Relaxed structures: MgGeN2

One point defect at a time was put into MgGeN2: N vacancy (site 2 of 2); Ge interstitial. The perfect cell has 32 atoms. Its lattice was held, and the atoms relaxed.

A neutral N vacancy (site 2 of 2) in MgGeN2 (Pna21), 32-atom cell, spin-polarized, relaxed in PBEsol:
31
Lattice="-5.5015 0 -5.177 5.5015 0 -5.177 0 -6.6246 -5.177" pbc="T T T"
N 0.348 -5.892 -13.649
Mg -0.465 -4.113 -12.944
N -3.335 -5.706 -10.895
N 2.212 -5.658 -10.865
N -0.529 -4.257 -10.864
Mg 0.449 -2.476 -10.356
Ge 0.411 -5.777 -10.333
Ge -2.336 -4.211 -10.254
Ge 3.146 -4.124 -10.301
N 0.295 -5.894 -8.463
N 3.081 -4.032 -8.443
N 0.541 -2.349 -8.251
N -2.191 -0.949 -8.251
Mg -3.213 -5.819 -7.786
Mg 2.273 -5.818 -7.785
Mg -0.468 -4.094 -7.783
Ge -3.099 -2.547 -7.686
Ge 2.345 -2.494 -7.713
Ge -0.403 -0.811 -7.731
N -0.314 -0.7 -5.867
N 5.145 -0.705 -5.869
N -3.096 -2.566 -5.783
N 2.432 -2.643 -5.847
N -0.574 -4.256 -5.697
Ge 0.388 -5.792 -5.169
Mg 0.479 -2.498 -5.173
Mg -2.278 -0.8 -5.172
Mg 3.2 -0.838 -5.176
N 0.578 -2.358 -3.073
N -2.202 -0.955 -3.069
Ge -0.398 -0.84 -2.553

A neutral Ge interstitial in MgGeN2 (Pna21), 32-atom cell, relaxed in PBEsol:
33
Lattice="-5.5015 0 -5.177 5.5015 0 -5.177 0 -6.6246 -5.177" pbc="T T T"
N 0.327 -5.946 -13.764
Mg -0.481 -4.233 -12.921
Mg 2.171 -5.736 -12.788
N -3.369 -5.706 -10.877
N 2.383 -5.404 -10.805
N -0.504 -4.481 -10.846
Mg 0.358 -2.594 -10.649
Ge -2.281 -4.327 -10.284
Ge 3.267 -3.93 -10.296
Ge 0.714 -5.723 -10.12
N -2.367 -0.985 -8.627
N 3.134 -3.985 -8.452
N 0.652 -2.356 -8.55
N -2.435 -4.046 -8.432
N 0.37 -5.855 -8.31
Ge -0.541 -0.92 -8.117
N 3.194 -0.901 -7.977
Mg 2.366 -5.842 -7.768
Mg -0.447 -4.034 -7.798
Ge -3.141 -2.435 -7.782
Ge 2.326 -2.544 -7.647
N 2.581 -2.809 -5.861
N -3.043 -2.464 -5.914
N 5.147 -0.663 -5.866
Ge -1.022 -0.777 -5.849
N -0.476 -4.061 -5.704
N 0.838 -0.774 -5.698
Mg 3.018 -0.804 -5.48
Ge 0.318 -5.683 -5.26
Mg 0.782 -2.63 -4.938
Mg -3.205 -0.841 -4.652
N 0.488 -2.415 -2.888
Ge -0.447 -0.797 -2.55
